Relaxed structures: Mg8Ge8SN15

A second S atom was put on N sites at different distances from the first, in S-doped MgGeN2. All runs used one cell of 32 atoms, in which the atoms and the lattice relaxed.

Mg8Ge8SN15 (P1), relaxed in PBEsol:
32
Lattice="-5.6288 -0.0198 5.25 5.6399 0.0024 5.2616 0.019 6.7022 5.2446" pbc="T T T"
N 0.396 0.746 1.928
Mg -0.518 2.479 2.654
N 2.23 1.008 4.697
N -3.378 0.949 4.816
N -0.569 2.382 4.775
Ge 0.442 0.869 5.314
Ge -2.384 2.497 5.296
Ge 3.247 2.482 5.302
Mg 0.47 4.178 5.274
N 0.325 0.734 7.189
N -2.449 2.603 7.18
N 3.185 2.631 7.175
S -2.264 5.795 7.265
N 0.632 4.279 7.387
Mg -3.271 0.837 7.819
Mg -0.505 2.536 7.898
Ge 2.445 4.164 7.901
Mg 2.179 1.064 8.01
Ge -3.385 3.955 8.01
Ge -0.105 5.881 8.007
N 2.482 4.014 9.78
N 5.364 5.99 9.776
N -3.152 4.033 9.856
N -0.267 5.978 9.864
N -0.565 2.359 10.016
Mg 3.304 5.902 10.066
Mg 0.515 4.129 10.528
Mg -2.294 5.856 10.522
Ge 0.422 0.824 10.553
N 0.524 4.23 12.646
N -2.221 5.726 12.715
Ge -0.353 5.842 13.143

Mg4Ge4SN7 (P1), close pair, relaxed in PBEsol:
32
Lattice="-5.6447 0.0192 5.3091 5.7165 -0.0163 5.3858 0.015 6.7366 5.3492" pbc="T T T"
S 0.279 0.573 2.082
Mg -0.605 2.65 2.864
N -3.371 1 4.829
N 2.306 1.073 4.787
N -0.555 2.409 4.938
Ge -2.387 2.544 5.384
Ge 3.331 2.537 5.383
Mg 0.521 4.243 5.385
Ge 0.516 0.889 5.455
S -2.603 5.937 7.17
N 0.335 0.82 7.35
N -2.491 2.691 7.262
N 3.328 2.67 7.256
N 0.826 4.214 7.433
Mg -3.098 0.896 8.02
Mg -0.488 2.619 7.978
Ge 2.543 4.181 8
Mg 2.236 1.16 8.118
Ge -3.366 4.096 8.112
Ge -0.488 5.238 8.479
N 2.587 4.004 9.898
N 5.445 6.01 9.909
N -3.142 4.105 9.972
N -0.493 2.422 10.126
Mg 3.362 5.92 10.209
N -0.17 6.009 10.254
Ge 0.478 0.87 10.546
Mg -2.255 5.928 10.727
Mg 0.65 4.154 10.833
N 0.559 4.254 12.947
N -2.132 5.807 12.947
Ge -0.265 5.909 13.339

Mg4Ge4SN7 (P1), middle pair, relaxed in PBEsol:
32
Lattice="-5.7472 -0.0137 5.3354 5.7469 -0.011 5.3346 0.0019 6.7548 5.319" pbc="T T T"
N 0.415 0.721 1.996
Mg -0.55 2.477 2.728
N 2.185 0.971 4.739
N -3.395 0.871 4.917
N -0.607 2.4 4.944
Mg 0.469 4.231 5.28
Ge 0.41 0.831 5.389
Ge -2.485 2.508 5.351
Ge -5.179 0.634 5.469
Ge 3.024 2.497 5.484
N -2.565 2.628 7.248
N 0.333 0.692 7.276
S -2.345 5.877 7.337
N 3.208 2.64 7.372
N 0.688 4.351 7.399
Mg -0.505 2.594 7.552
Mg -3.342 0.839 7.955
Ge -3.441 4.01 8.13
Ge 2.464 4.21 8.05
Ge -0.145 5.878 8.144
Mg 2.166 1.049 8.177
N 2.543 4.074 9.937
N 5.44 6.008 9.906
S -0.521 2.49 10.007
N -3.289 4.082 9.991
N -0.335 6.016 10.03
Mg 3.381 5.973 10.215
Mg -2.323 5.84 10.721
Mg 0.708 4.426 10.835
N 0.523 4.238 12.91
N -2.265 5.764 12.936
Ge -0.388 5.873 13.345

Mg4Ge4SN7 (P1), far pair, relaxed in PBEsol:
32
Lattice="-5.7134 -0.0458 5.2607 5.7484 -0.0112 5.2976 0.038 6.8348 5.2431" pbc="T T T"
N 0.384 0.85 1.939
Mg -0.531 2.552 2.677
N -3.446 1.012 4.756
N 2.285 1.029 4.774
N -0.59 2.4 4.785
Ge 0.453 0.89 5.345
Ge -2.407 2.508 5.313
Ge 3.324 2.525 5.331
Mg 0.506 4.228 5.31
N 0.401 0.822 7.218
N -2.42 2.624 7.187
N 3.31 2.641 7.205
S -2.352 5.856 7.348
N 0.595 4.216 7.442
Mg -3.47 1.056 7.954
Mg 2.26 1.074 7.973
Mg -0.514 2.524 7.956
Ge -3.415 3.934 8.007
Ge 2.317 3.952 8.025
Ge -0.033 5.994 7.952
N -3.174 4.038 9.858
N 2.557 4.055 9.876
N -0.19 6.112 9.86
N 5.541 6.13 9.879
N -0.572 2.371 10.064
Mg -2.32 5.993 10.121
Mg 3.411 6.01 10.14
Ge 0.471 0.862 10.625
Mg 0.523 4.2 10.589
S -2.331 5.827 12.627
N 0.611 4.187 12.721
Ge -0.013 5.966 13.233
